Relaxed structures: HfNH

Films of HfNH with (110) faces were cut to different thicknesses. Each has the bulk's composition, and bare surfaces. The in-plane lattice was held at the bulk's, and all atoms relaxed.

HfNH (F-43m), relaxed in HSE06 (VASP):
{"group": "F-43m", "cell": {"a": 4.931}, "sites": [["H", "4d", 0.25, 0.25, 0.75], ["Hf", "4a", 0, 0, 0], ["N", "4c", 0.25, 0.25, 0.25]]}

HfNH (F-43m), relaxed in PBEsol (VASP):
{"group": "F-43m", "cell": {"a": 4.921}, "sites": [["H", "4d", 0.25, 0.25, 0.75], ["Hf", "4a", 0, 0, 0], ["N", "4c", 0.25, 0.25, 0.25]]}

The (110) surface of HfNH (F-43m), 5.2 Å film, relaxed in HSE06 (VASP):
9
Lattice="4.9308 0 0 0 3.4866 0 0 0 16.4794" pbc="T T F"
H 1.322 0 5.958
N 3.627 0 6.617
Hf 2.528 1.743 6.619
Hf 4.871 0 8.24
N 1.205 1.743 8.24
H 3.624 1.743 8.24
N 3.627 0 9.862
Hf 2.528 1.743 9.86
H 1.322 0 10.521

The (110) surface of HfNH (F-43m), 5.2 Å film, relaxed in PBEsol (VASP):
9
Lattice="4.9206 0 0 0 3.4794 0 0 0 16.4794" pbc="T T F"
H 1.298 0 6.034
N 3.629 0 6.609
Hf 2.526 1.74 6.63
Hf 4.883 0 8.24
N 1.199 1.74 8.24
H 3.615 1.74 8.24
Hf 2.526 1.74 9.849
N 3.629 0 9.871
H 1.298 0 10.446

The (110) surface of HfNH (F-43m), 5.2 Å film, relaxed in r2SCAN (VASP):
9
Lattice="4.9397 0 0 0 3.4929 0 0 0 16.4794" pbc="T T F"
H 1.33 0 5.957
N 3.635 0 6.612
Hf 2.531 1.746 6.617
Hf 4.88 0 8.24
N 1.203 1.746 8.24
H 3.623 1.746 8.24
N 3.635 0 9.867
Hf 2.531 1.746 9.863
H 1.33 0 10.522

The (110) surface of HfNH (F-43m), 7.0 Å film, relaxed in HSE06 (VASP):
12
Lattice="4.9308 0 0 0 3.4866 0 0 0 18.2191" pbc="T T F"
H 1.227 0 6.249
N 3.623 0 6.554
Hf 2.549 1.743 6.698
Hf 0.006 0 8.107
H 3.689 1.743 8.209
N 1.232 1.743 8.274
N 3.698 0 9.945
H 1.224 0 10.01
Hf 2.471 1.743 10.112
Hf 0.084 0 11.522
N 1.158 1.743 11.665
H 3.692 1.743 11.97

The (110) surface of HfNH (F-43m), 7.0 Å film, relaxed in PBEsol (VASP):
12
Lattice="4.9206 0 0 0 3.4794 0 0 0 18.2191" pbc="T T F"
H 1.221 0 6.279
N 3.621 0 6.546
Hf 2.542 1.74 6.703
Hf 0.012 0 8.107
H 3.677 1.74 8.22
N 1.229 1.74 8.283
N 3.689 0 9.936
H 1.216 0 9.999
Hf 2.472 1.74 10.112
Hf 0.082 0 11.516
N 1.161 1.74 11.673
H 3.682 1.74 11.94

The (110) surface of HfNH (F-43m), 7.0 Å film, relaxed in r2SCAN (VASP):
12
Lattice="4.9397 0 0 0 3.4929 0 0 0 18.2191" pbc="T T F"
H 1.231 0 6.254
N 3.631 0 6.546
Hf 2.554 1.746 6.694
Hf 0.007 0 8.103
H 3.693 1.746 8.204
N 1.233 1.746 8.275
N 3.703 0 9.944
H 1.223 0 10.015
Hf 2.477 1.746 10.116
Hf 0.084 0 11.525
N 1.161 1.746 11.673
H 3.701 1.746 11.965

The (110) surface of HfNH (F-43m), 8.7 Å film, relaxed in HSE06 (VASP):
15
Lattice="4.9308 0 0 0 3.4866 0 0 0 19.9588" pbc="T T F"
H 1.264 0 6.139
N 3.632 0 6.589
Hf 2.545 1.743 6.663
Hf 4.921 0 8.175
N 1.204 1.743 8.232
H 3.64 1.743 8.236
H 1.303 0 9.979
N 3.75 0 9.979
Hf 2.449 1.743 9.979
N 1.204 1.743 11.727
H 3.64 1.743 11.723
Hf 4.921 0 11.784
Hf 2.545 1.743 13.296
N 3.632 0 13.37
H 1.264 0 13.82

The (110) surface of HfNH (F-43m), 8.7 Å film, relaxed in PBEsol (VASP):
15
Lattice="4.9206 0 0 0 3.4794 0 0 0 19.9588" pbc="T T F"
H 1.244 0 6.201
N 3.627 0 6.577
Hf 2.536 1.74 6.675
Hf 4.92 0 8.171
N 1.201 1.74 8.244
H 3.634 1.74 8.24
H 1.299 0 9.979
N 3.748 0 9.979
Hf 2.452 1.74 9.979
N 1.201 1.74 11.715
H 3.634 1.74 11.719
Hf 4.92 0 11.788
Hf 2.536 1.74 13.284
N 3.627 0 13.382
H 1.244 0 13.758

The (110) surface of HfNH (F-43m), 8.7 Å film, relaxed in r2SCAN (VASP):
15
Lattice="4.9397 0 0 0 3.4929 0 0 0 19.9588" pbc="T T F"
H 1.271 0 6.135
N 3.64 0 6.581
Hf 2.548 1.746 6.657
Hf 4.93 0 8.171
N 1.203 1.746 8.229
H 3.639 1.746 8.232
H 1.314 0 9.979
N 3.759 0 9.979
Hf 2.452 1.746 9.979
N 1.203 1.746 11.73
H 3.639 1.746 11.726
Hf 4.93 0 11.788
Hf 2.548 1.746 13.302
N 3.64 0 13.378
H 1.271 0 13.824

The (110) surface of HfNH (F-43m), 10.4 Å film, relaxed in HSE06 (VASP):
18
Lattice="4.9308 0 0 0 3.4866 0 0 0 21.6985" pbc="T T F"
H 1.238 0 6.197
N 3.623 0 6.566
Hf 2.542 1.743 6.676
Hf 4.928 0 8.133
N 1.212 1.743 8.249
H 3.658 1.743 8.216
N 3.722 0 9.946
H 1.264 0 10.012
Hf 2.467 1.743 10.033
Hf 0.001 0 11.666
H 3.729 1.743 11.686
N 1.257 1.743 11.753
N 3.677 0 13.45
H 1.192 0 13.482
Hf 2.463 1.743 13.565
Hf 0.077 0 15.023
N 1.158 1.743 15.133
H 3.703 1.743 15.501

The (110) surface of HfNH (F-43m), 10.4 Å film, relaxed in PBEsol (VASP):
18
Lattice="4.9206 0 0 0 3.4794 0 0 0 21.6985" pbc="T T F"
H 1.226 0 6.24
N 3.62 0 6.559
Hf 2.533 1.74 6.687
Hf 0.003 0 8.135
H 3.65 1.74 8.226
N 1.208 1.74 8.261
N 3.716 0 9.945
H 1.261 0 10.009
Hf 2.465 1.74 10.035
Hf 0.004 0 11.663
H 3.721 1.74 11.689
N 1.255 1.74 11.753
N 3.669 0 13.438
H 1.189 0 13.472
Hf 2.464 1.74 13.563
Hf 0.073 0 15.012
N 1.159 1.74 15.139
H 3.687 1.74 15.458

The (110) surface of HfNH (F-43m), 10.4 Å film, relaxed in r2SCAN (VASP):
18
Lattice="4.9397 0 0 0 3.4929 0 0 0 21.6985" pbc="T T F"
H 1.243 0 6.196
N 3.63 0 6.555
Hf 2.545 1.746 6.669
Hf 4.938 0 8.126
N 1.212 1.746 8.245
H 3.659 1.746 8.209
N 3.73 0 9.942
H 1.269 0 10.016
Hf 2.472 1.746 10.032
Hf 0.002 0 11.666
H 3.739 1.746 11.683
N 1.26 1.746 11.756
H 1.189 0 13.49
N 3.682 0 13.453
Hf 2.468 1.746 13.572
Hf 0.076 0 15.03
N 1.16 1.746 15.143
H 3.712 1.746 15.503
